Orthorhombic Zn3Ta2O8 from first principles

This crystal was derived from Zn3V2O8 (Cmce) by replacing V by Ta.

How was it computed?
Structure relaxed by HSE06 in our DFT code. Also run on that structure: the hybrid DD-RSH-CAM+SOC (our DFT code). Relaxed separately: r2SCAN (our DFT code).

Computing times, on virtual CPUs of a shared AMD EPYC server
Method | k-points | One run
HSE06 (our DFT code) | 3×3×2 | 59 s on 2 CPUs
r2SCAN (our DFT code) | 4×4×3 | 63 s on 1 CPU
r2SCAN+D3(BJ)-ATM (our DFT code) | 4×4×3 | 46 s on 1 CPU
DD-RSH-CAM+SOC (our DFT code) | 2×2×2 | 4.6 min on 4 CPUs
One run is the wall time to compute the 26-atom cell from scratch, at fixed geometry with those k-points, plus any analysis of its bands, orbitals and charges, which differs between methods. One run of DD-RSH-CAM+SOC (our DFT code) leaves out the run for its permittivity. Semilocal runs correct the energies, forces and stresses of HSE06 (our DFT code) for a coarse k-mesh, and a single run's time leaves them out.

DD-RSH-CAM is a range-separated dielectric-dependent hybrid on PBE, with full exact exchange at short range and a share 1/ε∞ at long range. Its range is here the published mean, and isn't fitted. By the cell's electronic permittivity in r2SCAN, 1/ε∞ is 25.6%. The HSE06 k-mesh is coarse, which can put its gap about 0.05 eV off.

Where are the atoms?
{"space_group": "Cmce (No. 64)", "abc_angstrom": [6.21, 12.038, 8.547], "angles": [90, 90, 90], "sites": [["O", "8f", 0, 0.0045, 0.2437], ["O", "8f", 0, 0.2566, 0.2699], ["O", "16g", 0.2396, 0.3842, 0.0096], ["Ta", "8f", 0, 0.1255, 0.384], ["Zn", "4a", 0, 0, 0], ["Zn", "8e", 0.25, 0.3666, 0.25]]}

Ta has 4 O at 1.84 to 1.89 Å; Zn has 6 O at 2.05 to 2.27 Å.

What is known of its stability?
At 0 K, HSE06 finds no imaginary vibration at the zone centre.

What does the calculation predict?
Method | Band gap (eV) | Formation energy (eV/atom) | Volume per atom (Å³) | Harmonic-mean electron mass (m_e)
HSE06 | 5.24 | −2.188 | 12.29 | n/a
r2SCAN | 4.12 | −2.319 | 12.12 | 0.471
DD-RSH-CAM+SOC | 6.84 | n/a | n/a | n/a

In HSE06 the gap is nearly direct. AK13 in the program VASP disagrees on the harmonic-mean electron mass, giving 2.500 m_e.

What has been measured?
A sample of this composition has been made, with a cell that fits C2/c (Waburg et al., 1984).